Relaxed structures: NbVNi

In NbVNi, one V atom in 12 (site 1 of 3) was replaced by Zr or Ta. All runs used one cell of 36 atoms, in which the atoms and the lattice relaxed.

NbVNi (Amm2), relaxed in r2SCAN:
{"group": "Amm2", "cell": {"a": 8.053, "b": 4.883, "c": 8.444}, "sites": [["Nb", "4c", 0.1956, 0, 0.9998], ["Nb", "4c", 0.3163, 0, 0.6657], ["Ni", "4c", 0.2554, 0, 0.3409], ["Ni", "4e", 0.5, 0.2451, 0.9365], ["V", "2a", 0, 0, 0.5124], ["V", "2b", 0.5, 0, 0.1857], ["V", "4d", 0, 0.2464, 0.754]]}

NbVNi (Amm2), relaxed in PBEsol:
{"group": "Amm2", "cell": {"a": 8.019, "b": 4.843, "c": 8.384}, "sites": [["Nb", "4c", 0.1961, 0, 0.9997], ["Nb", "4c", 0.3171, 0, 0.3336], ["Ni", "4c", 0.2549, 0, 0.6587], ["Ni", "4e", 0.5, 0.2453, 0.0644], ["V", "2a", 0, 0, 0.4876], ["V", "2b", 0.5, 0, 0.816], ["V", "4d", 0, 0.2464, 0.2458]]}

NbVNi (Amm2), relaxed in r2SCAN+SOC:
{"group": "Amm2", "cell": {"a": 8.047, "b": 4.886, "c": 8.445}, "sites": [["Nb", "4c", 0.1955, 0, 0.0003], ["Nb", "4c", 0.3161, 0, 0.3342], ["Ni", "4c", 0.2553, 0, 0.6594], ["Ni", "4e", 0.5, 0.2451, 0.0631], ["V", "2a", 0, 0, 0.4878], ["V", "2b", 0.5, 0, 0.8141], ["V", "4d", 0, 0.2464, 0.246]]}

NbVNi (Amm2), relaxed in HSE03:
{"group": "Amm2", "cell": {"a": 8.017, "b": 4.875, "c": 8.429}, "sites": [["Nb", "4c", 0.1944, 0, 0.0014], ["Nb", "4c", 0.314, 0, 0.3365], ["Ni", "4c", 0.2558, 0, 0.6603], ["Ni", "4e", 0.5, 0.2442, 0.0608], ["V", "2a", 0, 0, 0.4867], ["V", "2b", 0.5, 0, 0.8102], ["V", "4d", 0, 0.2452, 0.2466]]}

NbVNi (Amm2), relaxed in HSE06:
{"group": "Amm2", "cell": {"a": 8.004, "b": 4.872, "c": 8.434}, "sites": [["Nb", "4c", 0.1944, 0, 0.0019], ["Nb", "4c", 0.3133, 0, 0.3372], ["Ni", "4c", 0.256, 0, 0.6605], ["Ni", "4e", 0.5, 0.2441, 0.0601], ["V", "2a", 0, 0, 0.4864], ["V", "2b", 0.5, 0, 0.809], ["V", "4d", 0, 0.245, 0.2466]]}

Zr substituting for V (site 1 of 3) in NbVNi (Amm2), 1 in 12, relaxed in r2SCAN:
{"group": "Amm2", "cell": {"a": 8.091, "b": 14.709, "c": 8.515}, "sites": [["Nb", "4c", 0.1971, 0, 0.9995], ["Nb", "4c", 0.3233, 0, 0.6702], ["Nb", "8f", 0.2014, 0.1699, 0.5004], ["Nb", "8f", 0.3175, 0.167, 0.1656], ["Ni", "4c", 0.259, 0, 0.3335], ["Ni", "4e", 0.5, 0.082, 0.9379], ["Ni", "4e", 0.5, 0.0846, 0.4363], ["Ni", "4e", 0.5, 0.2482, 0.4359], ["Ni", "8f", 0.2566, 0.1662, 0.8415], ["V", "2b", 0.5, 0, 0.1837], ["V", "4d", 0, 0.0838, 0.7655], ["V", "4d", 0, 0.0888, 0.2431], ["V", "4d", 0, 0.1675, 0.0133], ["V", "4d", 0, 0.249, 0.7551], ["V", "4e", 0.5, 0.1669, 0.6873], ["Zr", "2a", 0, 0, 0.5068]]}

Zr substituting for V (site 1 of 3) in NbVNi (Amm2), 1 in 12, relaxed in PBEsol:
{"group": "Amm2", "cell": {"a": 8.056, "b": 14.589, "c": 8.45}, "sites": [["Nb", "4c", 0.1976, 0, 0.0001], ["Nb", "4c", 0.3241, 0, 0.3294], ["Nb", "8f", 0.2015, 0.1698, 0.4991], ["Nb", "8f", 0.3183, 0.1669, 0.8338], ["Ni", "4c", 0.2586, 0, 0.6661], ["Ni", "4e", 0.5, 0.0821, 0.063], ["Ni", "4e", 0.5, 0.0846, 0.5644], ["Ni", "4e", 0.5, 0.2483, 0.5645], ["Ni", "8f", 0.2562, 0.1664, 0.1584], ["V", "2b", 0.5, 0, 0.8177], ["V", "4d", 0, 0.084, 0.2341], ["V", "4d", 0, 0.0881, 0.7562], ["V", "4d", 0, 0.1676, 0.9871], ["V", "4d", 0, 0.2497, 0.2452], ["V", "4e", 0.5, 0.1668, 0.3146], ["Zr", "2a", 0, 0, 0.4915]]}

Zr substituting for V (site 1 of 3) in NbVNi (Amm2), 1 in 12, relaxed in r2SCAN+SOC:
{"group": "Amm2", "cell": {"a": 8.087, "b": 14.715, "c": 8.514}, "sites": [["Nb", "4c", 0.1971, 0, 0.0005], ["Nb", "4c", 0.3234, 0, 0.3295], ["Nb", "8f", 0.2015, 0.17, 0.4998], ["Nb", "8f", 0.3176, 0.1669, 0.8342], ["Ni", "4c", 0.2589, 0, 0.6669], ["Ni", "4e", 0.5, 0.082, 0.0616], ["Ni", "4e", 0.5, 0.0846, 0.5633], ["Ni", "4e", 0.5, 0.2482, 0.5634], ["Ni", "8f", 0.2566, 0.1662, 0.1589], ["V", "2b", 0.5, 0, 0.816], ["V", "4d", 0, 0.0839, 0.2348], ["V", "4d", 0, 0.0887, 0.7568], ["V", "4d", 0, 0.1675, 0.987], ["V", "4d", 0, 0.2493, 0.2453], ["V", "4e", 0.5, 0.1668, 0.3125], ["Zr", "2a", 0, 0, 0.4932]]}

Zr substituting for V (site 1 of 3) in NbVNi (Amm2), 1 in 12, relaxed in HSE03:
{"group": "Amm2", "cell": {"a": 8.051, "b": 14.687, "c": 8.513}, "sites": [["Nb", "4c", 0.1951, 0, 0.9986], ["Nb", "4c", 0.3201, 0, 0.6683], ["Nb", "8f", 0.2015, 0.1706, 0.4996], ["Nb", "8f", 0.3161, 0.1676, 0.1637], ["Ni", "4c", 0.2587, 0, 0.3316], ["Ni", "4e", 0.5, 0.0813, 0.9421], ["Ni", "4e", 0.5, 0.0847, 0.4391], ["Ni", "4e", 0.5, 0.248, 0.4375], ["Ni", "8f", 0.257, 0.1652, 0.841], ["V", "2b", 0.5, 0, 0.1884], ["V", "4d", 0, 0.0823, 0.7634], ["V", "4d", 0, 0.0921, 0.2387], ["V", "4d", 0, 0.1668, 0.0168], ["V", "4d", 0, 0.2462, 0.757], ["V", "4e", 0.5, 0.1663, 0.6928], ["Zr", "2a", 0, 0, 0.4988]]}

Zr substituting for V (site 1 of 3) in NbVNi (Amm2), 1 in 12, relaxed in HSE06:
{"group": "Amm2", "cell": {"a": 8.039, "b": 14.679, "c": 8.518}, "sites": [["Nb", "4c", 0.1945, 0, 0.0017], ["Nb", "4c", 0.3193, 0, 0.332], ["Nb", "8f", 0.2017, 0.1706, 0.5009], ["Nb", "8f", 0.3157, 0.1677, 0.837], ["Ni", "4c", 0.2587, 0, 0.6688], ["Ni", "4e", 0.5, 0.0811, 0.0571], ["Ni", "4e", 0.5, 0.0847, 0.5601], ["Ni", "4e", 0.5, 0.2479, 0.5625], ["Ni", "8f", 0.257, 0.165, 0.1591], ["V", "2b", 0.5, 0, 0.8103], ["V", "4d", 0, 0.0823, 0.2371], ["V", "4d", 0, 0.0925, 0.7613], ["V", "4d", 0, 0.1669, 0.9827], ["V", "4d", 0, 0.246, 0.2427], ["V", "4e", 0.5, 0.1663, 0.3058], ["Zr", "2a", 0, 0, 0.5021]]}

Ta substituting for V (site 1 of 3) in NbVNi (Amm2), 1 in 12, relaxed in r2SCAN:
{"group": "Amm2", "cell": {"a": 8.073, "b": 14.687, "c": 8.497}, "sites": [["Nb", "4c", 0.197, 0, 0], ["Nb", "4c", 0.3194, 0, 0.3318], ["Nb", "8f", 0.1981, 0.1682, 0.4998], ["Nb", "8f", 0.3169, 0.1669, 0.8342], ["Ni", "4c", 0.2581, 0, 0.6636], ["Ni", "4e", 0.5, 0.0819, 0.0629], ["Ni", "4e", 0.5, 0.0848, 0.5635], ["Ni", "4e", 0.5, 0.2482, 0.5636], ["Ni", "8f", 0.2562, 0.1666, 0.1588], ["Ta", "2a", 0, 0, 0.4914], ["V", "2b", 0.5, 0, 0.8161], ["V", "4d", 0, 0.0837, 0.2375], ["V", "4d", 0, 0.087, 0.7533], ["V", "4d", 0, 0.1672, 0.9872], ["V", "4d", 0, 0.2497, 0.7454], ["V", "4e", 0.5, 0.1667, 0.3137]]}

Ta substituting for V (site 1 of 3) in NbVNi (Amm2), 1 in 12, relaxed in PBEsol:
{"group": "Amm2", "cell": {"a": 8.04, "b": 14.568, "c": 8.436}, "sites": [["Nb", "4c", 0.1975, 0, 0.9998], ["Nb", "4c", 0.3204, 0, 0.3314], ["Nb", "8f", 0.1986, 0.1682, 0.4993], ["Nb", "8f", 0.3178, 0.167, 0.8337], ["Ni", "4c", 0.2578, 0, 0.6635], ["Ni", "4e", 0.5, 0.082, 0.0637], ["Ni", "4e", 0.5, 0.0847, 0.5642], ["Ni", "4e", 0.5, 0.2482, 0.5643], ["Ni", "8f", 0.2558, 0.1667, 0.1584], ["Ta", "2a", 0, 0, 0.4909], ["V", "2b", 0.5, 0, 0.8177], ["V", "4d", 0, 0.0837, 0.2369], ["V", "4d", 0, 0.0868, 0.7532], ["V", "4d", 0, 0.1674, 0.9873], ["V", "4d", 0, 0.2495, 0.7453], ["V", "4e", 0.5, 0.1667, 0.3153]]}

Ta substituting for V (site 1 of 3) in NbVNi (Amm2), 1 in 12, relaxed in r2SCAN+SOC:
{"group": "Amm2", "cell": {"a": 8.068, "b": 14.695, "c": 8.497}, "sites": [["Nb", "4c", 0.197, 0, 0.0002], ["Nb", "4c", 0.3194, 0, 0.3317], ["Nb", "8f", 0.1981, 0.1681, 0.5001], ["Nb", "8f", 0.3169, 0.167, 0.8342], ["Ni", "4c", 0.258, 0, 0.664], ["Ni", "4e", 0.5, 0.0819, 0.0624], ["Ni", "4e", 0.5, 0.0848, 0.563], ["Ni", "4e", 0.5, 0.2482, 0.5631], ["Ni", "8f", 0.2562, 0.1666, 0.1591], ["Ta", "2a", 0, 0, 0.4915], ["V", "2b", 0.5, 0, 0.8158], ["V", "4d", 0, 0.0837, 0.2375], ["V", "4d", 0, 0.087, 0.7533], ["V", "4d", 0, 0.1673, 0.9873], ["V", "4d", 0, 0.2497, 0.7457], ["V", "4e", 0.5, 0.1666, 0.3134]]}

Ta substituting for V (site 1 of 3) in NbVNi (Amm2), 1 in 12, relaxed in HSE03:
{"group": "Amm2", "cell": {"a": 8.038, "b": 14.661, "c": 8.488}, "sites": [["Nb", "4c", 0.1959, 0, 0.0012], ["Nb", "4c", 0.3173, 0, 0.3338], ["Nb", "8f", 0.1974, 0.1686, 0.5011], ["Nb", "8f", 0.3149, 0.1673, 0.8364], ["Ni", "4c", 0.2581, 0, 0.6652], ["Ni", "4e", 0.5, 0.0816, 0.0595], ["Ni", "4e", 0.5, 0.0849, 0.5606], ["Ni", "4e", 0.5, 0.2479, 0.5615], ["Ni", "8f", 0.2568, 0.1661, 0.1597], ["Ta", "2a", 0, 0, 0.4935], ["V", "2b", 0.5, 0, 0.8119], ["V", "4d", 0, 0.0834, 0.2381], ["V", "4d", 0, 0.0888, 0.7555], ["V", "4d", 0, 0.1667, 0.9855], ["V", "4d", 0, 0.2495, 0.245], ["V", "4e", 0.5, 0.1665, 0.309]]}

Ta substituting for V (site 1 of 3) in NbVNi (Amm2), 1 in 12, relaxed in HSE06:
{"group": "Amm2", "cell": {"a": 8.027, "b": 14.651, "c": 8.493}, "sites": [["Nb", "4c", 0.1957, 0, 0.9984], ["Nb", "4c", 0.3166, 0, 0.6656], ["Nb", "8f", 0.1974, 0.1687, 0.4984], ["Nb", "8f", 0.3142, 0.1673, 0.163], ["Ni", "4c", 0.2582, 0, 0.3345], ["Ni", "4e", 0.5, 0.0815, 0.9412], ["Ni", "4e", 0.5, 0.0849, 0.44], ["Ni", "4e", 0.5, 0.2478, 0.4389], ["Ni", "8f", 0.2569, 0.1659, 0.8402], ["Ta", "2a", 0, 0, 0.5063], ["V", "2b", 0.5, 0, 0.1893], ["V", "4d", 0, 0.0835, 0.7615], ["V", "4d", 0, 0.0891, 0.2446], ["V", "4d", 0, 0.1667, 0.0149], ["V", "4d", 0, 0.2495, 0.7552], ["V", "4e", 0.5, 0.1665, 0.6923]]}
